Computed properties of Zn2GeTiP4 (I-4)

Zn2GeTiP4 was built from Zn2GeSiP4 (I-4) by replacing Si by Ti.

Method
We optimised the atoms and lattice with plane-wave r2SCAN in VASP, keeping the symmetry. For comparison we relaxed it with PBEsol (GPAW) and the machine-learned potential SevenNet-0.

Computing times, on virtual CPUs of a shared AMD EPYC server
Method | k-points | One run
r2SCAN (VASP) | 10×10×10 | not given
r2SCAN (GPAW) | 10×10×10 | 16 min on 8 CPUs
PBEsol (GPAW) | 10×10×10 | 5.3 min on 8 CPUs
SevenNet-0 | n/a | under 1 s on 1 CPU
PBEsol+DMFT (w2dynamics) | 6×6×6 | not given
One run is the wall time to compute the 8-atom cell from scratch, at fixed geometry with those k-points, plus any analysis of its bands, orbitals and charges, which differs between methods. DMFT's k-points and times are for primitive cells, which can have fewer atoms, and one run covers its bands and all the iterations of its loop.

The formation energy's elemental references include orthorhombic P.

Structure
The crystal is tetragonal (I-4). Its primitive cell in extended XYZ format, in Å:
8
Lattice="-2.7309 2.7309 5.4969 2.7309 -2.7309 5.4969 2.7309 2.7309 -5.4969" pbc="T T T"
Ti 0 2.731 2.748
P 4.066 1.385 1.352
P 1.385 1.396 -1.352
P -1.335 1.346 6.848
P 1.346 1.335 4.145
Zn 0 0 0
Zn 2.731 0 2.748
Ge 0 0 5.497

Ti has 4 P at 2.39 Å; Zn has 4 P at 2.38 to 2.39 Å; Ge has 4 P at 2.33 Å.

Properties
Property | r2SCAN | PBEsol | SevenNet-0
Band gap (eV) | 0.69 | 0.36 | n/a
Formation energy (eV/atom) | −0.361 | −0.239 | −0.299
Volume per atom (Å³) | 20.50 | 20.23 | 21.23
Bulk modulus (GPa) | n/a | n/a | 63

In r2SCAN the gap is indirect; the valence edge is mainly P p; the conduction edge is mainly Ti d. Dynamical mean-field theory (PBEsol+DMFT in w2dynamics; U = 3.7 eV and J = 0.57 eV on Ti d; a static U of 2 eV on P p) describes the paramagnet at 600 K. Such results depend on U and J, and a gap is typically 0.6 eV off. The paramagnet is an insulator, whose states are 18% Ti d just below the gap and 71% just above. It has a gap of about 0.6 eV and no large unscreened d moment.

Stability
At 0 K, SevenNet-0 finds no imaginary vibration in a supercell of 64 atoms.